Orthorhombic NdPdPb2 from first principles

NdPdPb2 was built from NdPdGe2 (Cmcm) by replacing Ge by Pb.

PBEsol: plane-wave DFT (VASP), gave the structure
HSE06: hybrid DFT (our DFT code), at the PBEsol geometry
PET-OMat-S: machine-learned potential, relaxed for itself

Computing times, on virtual CPUs of a shared AMD EPYC server
Method | k-points | One run
PBEsol (VASP) | 9×9×9 | not given
MS0 (VASP) | 9×9×9 | not given
HSE06 (our DFT code) | 7×7×7 | 19 min on 16 CPUs
PET-OMat-S | n/a | under 1 s on 1 CPU
One run is the wall time to compute the 8-atom cell from scratch, at fixed geometry with those k-points, plus any analysis of its bands, orbitals and charges, which differs between methods.

A machine-learned potential finds that this structure, once disturbed, distorts and gains at least 60 meV per atom. PBEsol: Without U the 4f levels lie too near the Fermi level. HSE06: An open 4f shell can settle in one of several states, which need not be the lowest. HSE06 tends to make a metal's bands too wide and its moments too large, so a GGA is often nearer to measurement. The density of states is a broadened average over interpolated bands, and can be 20% or more from the value at the Fermi level itself. The spins were started parallel, and another order may lie lower.

The crystal is orthorhombic (Cmcm). Its primitive cell in POSCAR format:
NdPdPb2
1.0
4.4531 0 0
0 0 4.7156
2.2265 -10.0705 0
Pb Pd Nd
4 2 2
Direct
0.4577 0.75 0.0846
0.5423 0.25 0.9154
0.7462 0.75 0.5076
0.2538 0.25 0.4924
0.3277 0.75 0.3446
0.6723 0.25 0.6554
0.1127 0.75 0.7746
0.8873 0.25 0.2254

Formation energy (eV/atom): PBEsol gives −0.432, PET-OMat-S gives −0.420
Spin moment per atom (μB): PBEsol gives 0.88, HSE06 gives 0.80
Volume per atom (Å³): PBEsol gives 26.43, PET-OMat-S gives 27.15
Density of states within 0.4 eV of E_F (states/eV per atom): PBEsol gives 1.86, HSE06 gives 0.50

It has no band gap in PBEsol, and the states at the Fermi level are mainly Nd f. It has none in HSE06 either. r2SCAN in our DFT code has no result, as its electronic state failed the program's own checks.

At 0 K, PET-OMat-S finds it unstable, with imaginary vibration at the zone centre (down to 49i cm⁻¹).